Relaxed structures: PbF2

Films of PbF2 with (001) faces were cut to different thicknesses. Each has the bulk's composition, and bare surfaces. The in-plane lattice was held at the bulk's, and all atoms relaxed.

The (001) surface of PbF2 (P212121), 4.0 Å film, relaxed in PBEsol (GPAW):
6
Lattice="5.1148 0 0 0 5.1706 0 0 0 15.8337" pbc="T T F"
F 2.874 4.321 6.918
Pb 1.102 2.718 7.015
F 0.178 0.634 7.563
F 2.735 1.951 8.271
Pb 3.66 5.038 8.818
F 0.316 3.435 8.915

The (001) surface of PbF2 (P212121), 8.0 Å film, relaxed in PBEsol (GPAW):
12
Lattice="5.1148 0 0 0 5.1706 0 0 0 19.8519" pbc="T T F"
F 2.912 4.22 6.721
Pb 1.11 2.76 6.949
F 0.218 0.637 7.525
F 2.698 2.001 8.311
Pb 3.636 5.021 8.74
F 0.395 3.458 8.939
F 4.72 0.873 10.913
Pb 1.479 2.436 11.112
F 2.417 4.586 11.541
F 4.897 3.222 12.327
Pb 4.005 0.175 12.903
F 2.203 1.634 13.131

The (001) surface of PbF2 (P212121), 12.1 Å film, relaxed in PBEsol (GPAW):
18
Lattice="5.1148 0 0 0 5.1706 0 0 0 23.8701" pbc="T T F"
F 2.919 4.136 6.69
Pb 1.062 2.817 6.968
F 0.193 0.622 7.457
F 2.629 1.99 8.342
Pb 3.629 5.043 8.734
F 0.438 3.508 9.023
F 4.705 1 10.67
Pb 1.488 2.403 11.009
F 2.434 4.579 11.462
F 4.992 3.177 12.409
Pb 4.046 0.182 12.861
F 2.147 1.585 13.2
F 2.996 4.248 14.847
Pb 1.072 2.712 15.136
F 0.072 0.595 15.528
F 2.751 1.963 16.413
Pb 3.619 4.939 16.902
F 0.361 3.62 17.18

The (001) surface of PbF2 (P212121), 16.1 Å film, relaxed in PBEsol (GPAW):
24
Lattice="5.1148 0 0 0 5.1706 0 0 0 27.8883" pbc="T T F"
F 2.995 4.092 6.687
Pb 1.111 2.837 6.997
F 0.265 0.626 7.48
F 2.658 1.997 8.398
Pb 3.684 5.05 8.753
F 0.508 3.53 9.073
F 4.723 1.072 10.626
Pb 1.529 2.379 10.987
F 2.499 4.573 11.382
F 5.08 3.222 12.432
Pb 4.048 0.166 12.877
F 2.056 1.48 13.268
F 3.059 4.066 14.62
Pb 1.067 2.751 15.012
F 0.035 0.636 15.457
F 2.616 1.987 16.506
Pb 3.586 4.964 16.901
F 0.392 3.657 17.263
F 4.606 0.945 18.815
Pb 1.43 2.465 19.135
F 2.457 4.582 19.49
F 4.85 3.212 20.408
Pb 4.004 0.252 20.892
F 2.119 1.507 21.202
